Relaxed structures: Ba2TiSnO6

Biaxial strain was applied to Ba2TiSnO6 in the (110) plane. Positive strain is tensile. Indices refer to the conventional cell of the ordered crystal (P4/mmm). On the cubic axes of the simpler crystal in which Ti and Sn aren't told apart, (110) is of the type {100}. The atoms and the rest of the lattice relaxed, so that the only stress is the imposed one.

Ba2TiSnO6 (P4/mmm), -2% biaxial strain in the (110) plane, relaxed in r2SCAN (VASP):
{"group": "Cmmm", "cell": {"a": 7.961, "b": 8.241, "c": 3.997}, "sites": [["Ba", "4f", 0.25, 0.25, 0.5], ["O", "2c", 0, 0.5, 0.5], ["O", "2d", 0, 0, 0.5], ["O", "4g", 0.2435, 0.5, 0], ["O", "4i", 0, 0.2559, 0], ["Sn", "2a", 0, 0, 0], ["Ti", "2b", 0, 0.5, 0]]}

Ba2TiSnO6 (P4/mmm), -2% biaxial strain in the (110) plane, relaxed in PBEsol (VASP):
{"group": "Cmmm", "cell": {"a": 7.922, "b": 8.197, "c": 3.98}, "sites": [["Ba", "4f", 0.25, 0.25, 0.5], ["O", "2c", 0, 0.5, 0.5], ["O", "2d", 0, 0, 0.5], ["O", "4g", 0.243, 0.5, 0], ["O", "4i", 0, 0.2567, 0], ["Sn", "2a", 0, 0, 0], ["Ti", "2b", 0, 0.5, 0]]}

Ba2TiSnO6 (P4/mmm), -1% biaxial strain in the (110) plane, relaxed in r2SCAN (VASP):
{"group": "Cmmm", "cell": {"a": 8.042, "b": 8.18, "c": 4.038}, "sites": [["Ba", "4f", 0.25, 0.25, 0.5], ["O", "2c", 0, 0.5, 0.5], ["O", "2d", 0, 0, 0.5], ["O", "4g", 0.2436, 0.5, 0], ["O", "4i", 0, 0.2561, 0], ["Sn", "2a", 0, 0, 0], ["Ti", "2b", 0, 0.5, 0]]}

Ba2TiSnO6 (P4/mmm), -1% biaxial strain in the (110) plane, relaxed in PBEsol (VASP):
{"group": "Cmmm", "cell": {"a": 8.003, "b": 8.139, "c": 4.021}, "sites": [["Ba", "4f", 0.25, 0.25, 0.5], ["O", "2c", 0, 0.5, 0.5], ["O", "2d", 0, 0, 0.5], ["O", "4g", 0.2431, 0.5, 0], ["O", "4i", 0, 0.2568, 0], ["Sn", "2a", 0, 0, 0], ["Ti", "2b", 0, 0.5, 0]]}

Ba2TiSnO6 (P4/mmm), +1% biaxial strain in the (110) plane, relaxed in r2SCAN (VASP):
{"group": "Cmmm", "cell": {"a": 8.069, "b": 8.204, "c": 4.119}, "sites": [["Ba", "4f", 0.25, 0.25, 0.5], ["O", "2c", 0, 0.5, 0.5], ["O", "2d", 0, 0, 0.5], ["O", "4g", 0.2435, 0.5, 0], ["O", "4i", 0, 0.2561, 0], ["Sn", "2a", 0, 0, 0], ["Ti", "2b", 0, 0.5, 0]]}

Ba2TiSnO6 (P4/mmm), +1% biaxial strain in the (110) plane, relaxed in PBEsol (VASP):
{"group": "Cmmm", "cell": {"a": 8.032, "b": 8.165, "c": 4.102}, "sites": [["Ba", "4f", 0.25, 0.25, 0.5], ["O", "2c", 0, 0.5, 0.5], ["O", "2d", 0, 0, 0.5], ["O", "4g", 0.243, 0.5, 0], ["O", "4i", 0, 0.2569, 0], ["Sn", "2a", 0, 0, 0], ["Ti", "2b", 0, 0.5, 0]]}

Ba2TiSnO6 (P4/mmm), +2% biaxial strain in the (110) plane, relaxed in r2SCAN (VASP):
{"group": "Cmmm", "cell": {"a": 8.019, "b": 8.286, "c": 4.16}, "sites": [["Ba", "4f", 0.25, 0.25, 0.5], ["O", "2c", 0, 0.5, 0.5], ["O", "2d", 0, 0, 0.5], ["O", "4g", 0.2433, 0.5, 0], ["O", "4i", 0, 0.256, 0], ["Sn", "2a", 0, 0, 0], ["Ti", "2b", 0, 0.5, 0]]}

Ba2TiSnO6 (P4/mmm), +2% biaxial strain in the (110) plane, relaxed in PBEsol (VASP):
{"group": "Cmmm", "cell": {"a": 7.984, "b": 8.246, "c": 4.143}, "sites": [["Ba", "4f", 0.25, 0.25, 0.5], ["O", "2c", 0, 0.5, 0.5], ["O", "2d", 0, 0, 0.5], ["O", "4g", 0.2428, 0.5, 0], ["O", "4i", 0, 0.2568, 0], ["Sn", "2a", 0, 0, 0], ["Ti", "2b", 0, 0.5, 0]]}

Ba2TiSnO6 (P4/mmm), +2% biaxial strain in the (110) plane, other dimensions held, relaxed in r2SCAN (VASP):
{"group": "Cmmm", "cell": {"a": 8.123, "b": 8.286, "c": 4.16}, "sites": [["Ba", "4f", 0.25, 0.25, 0.5], ["O", "2c", 0, 0.5, 0.5], ["O", "2d", 0, 0, 0.5], ["O", "4g", 0.2434, 0.5, 0], ["O", "4i", 0, 0.2561, 0], ["Sn", "2a", 0, 0, 0], ["Ti", "2b", 0, 0.5, 0]]}

Ba2TiSnO6 (P4/mmm), +2% biaxial strain in the (110) plane, other dimensions held, relaxed in PBEsol (VASP):
{"group": "Cmmm", "cell": {"a": 8.084, "b": 8.246, "c": 4.143}, "sites": [["Ba", "4f", 0.25, 0.25, 0.5], ["O", "2c", 0, 0.5, 0.5], ["O", "2d", 0, 0, 0.5], ["O", "4g", 0.2428, 0.5, 0], ["O", "4i", 0, 0.2569, 0], ["Sn", "2a", 0, 0, 0], ["Ti", "2b", 0, 0.5, 0]]}
